Relaxed structures: ZrTiSe4

Biaxial strain was applied to a sheet of ZrTiSe4 in its plane. Positive strain is tensile. Only the atoms relaxed in the strained cells.

A sheet of ZrTiSe4, -1% biaxial strain in its plane, relaxed in PBEsol (ABINIT):
6
Lattice="6.1921 0 0 0 3.572 0 0 0 16.2083" pbc="T T F"
Se 1.985 0 6.497
Se 5.236 1.786 6.55
Ti 0 0 8.104
Zr 3.096 1.786 8.104
Se 4.207 0 9.712
Se 0.956 1.786 9.658

A sheet of ZrTiSe4, -0.5% biaxial strain in its plane, relaxed in PBEsol (ABINIT):
6
Lattice="6.2233 0 0 0 3.5901 0 0 0 16.2083" pbc="T T F"
Se 1.995 0 6.505
Se 5.262 1.795 6.558
Ti 0 0 8.104
Zr 3.112 1.795 8.104
Se 4.229 0 9.703
Se 0.961 1.795 9.65

A sheet of ZrTiSe4, +0.5% biaxial strain in its plane, relaxed in PBEsol (ABINIT):
6
Lattice="6.2859 0 0 0 3.6262 0 0 0 16.2083" pbc="T T F"
Se 2.015 0 6.522
Se 5.315 1.813 6.573
Ti 0 0 8.104
Zr 3.143 1.813 8.104
Se 0.971 1.813 9.635
Se 4.271 0 9.687

A sheet of ZrTiSe4, +1% biaxial strain in its plane, relaxed in PBEsol (ABINIT):
6
Lattice="6.3172 0 0 0 3.6442 0 0 0 16.2083" pbc="T T F"
Se 2.025 0 6.53
Se 5.342 1.822 6.581
Ti 0 0 8.104
Zr 3.159 1.822 8.104
Se 0.975 1.822 9.627
Se 4.293 0 9.678
